Relaxed structures: Ge2Bi2Te5

Biaxial strain was applied to Ge2Bi2Te5 in the (0001) plane. Positive strain is tensile. Indices refer to the conventional cell of the ordered crystal (R3m). The atoms and the rest of the lattice relaxed, so that the only stress is the imposed one.

Ge2Bi2Te5 (R3m), -1% biaxial strain in the (0001) plane, relaxed in rev-vdW-DF2 (VASP):
{"group": "R3m", "cell": {"a": 4.245, "c": 54.461}, "sites": [["Bi", "3a", 0, 0, 0.1018], ["Bi", "3a", 0, 0, 0.6903], ["Ge", "3a", 0, 0, 0.5082], ["Ge", "3a", 0, 0, 0.9078], ["Te", "3a", 0, 0, 0.2013], ["Te", "3a", 0, 0, 0.397], ["Te", "3a", 0, 0, 0.6006], ["Te", "3a", 0, 0, 0.8027], ["Te", "3a", 0, 0, 0.9904]]}

Ge2Bi2Te5 (R3m), +1% biaxial strain in the (0001) plane, relaxed in rev-vdW-DF2 (VASP):
{"group": "R3m", "cell": {"a": 4.33, "c": 53.522}, "sites": [["Bi", "3a", 0, 0, 0.1017], ["Bi", "3a", 0, 0, 0.6903], ["Ge", "3a", 0, 0, 0.5082], ["Ge", "3a", 0, 0, 0.9078], ["Te", "3a", 0, 0, 0.2012], ["Te", "3a", 0, 0, 0.3971], ["Te", "3a", 0, 0, 0.6005], ["Te", "3a", 0, 0, 0.8025], ["Te", "3a", 0, 0, 0.9907]]}

Ge2Bi2Te5 (R3m), +2% biaxial strain in the (0001) plane, relaxed in rev-vdW-DF2 (VASP):
{"group": "R3m", "cell": {"a": 4.373, "c": 53.065}, "sites": [["Bi", "3a", 0, 0, 0.1017], ["Bi", "3a", 0, 0, 0.6904], ["Ge", "3a", 0, 0, 0.5082], ["Ge", "3a", 0, 0, 0.9078], ["Te", "3a", 0, 0, 0.2011], ["Te", "3a", 0, 0, 0.3971], ["Te", "3a", 0, 0, 0.6004], ["Te", "3a", 0, 0, 0.8023], ["Te", "3a", 0, 0, 0.9909]]}

Ge2Bi2Te5 (R3m), +2% biaxial strain in the (0001) plane, other dimensions held, relaxed in rev-vdW-DF2 (VASP):
{"group": "R3m", "cell": {"a": 4.373, "c": 53.992}, "sites": [["Bi", "3a", 0, 0, 0.1016], ["Bi", "3a", 0, 0, 0.691], ["Ge", "3a", 0, 0, 0.508], ["Ge", "3a", 0, 0, 0.9078], ["Te", "3a", 0, 0, 0.2006], ["Te", "3a", 0, 0, 0.3974], ["Te", "3a", 0, 0, 0.6], ["Te", "3a", 0, 0, 0.8017], ["Te", "3a", 0, 0, 0.9919]]}
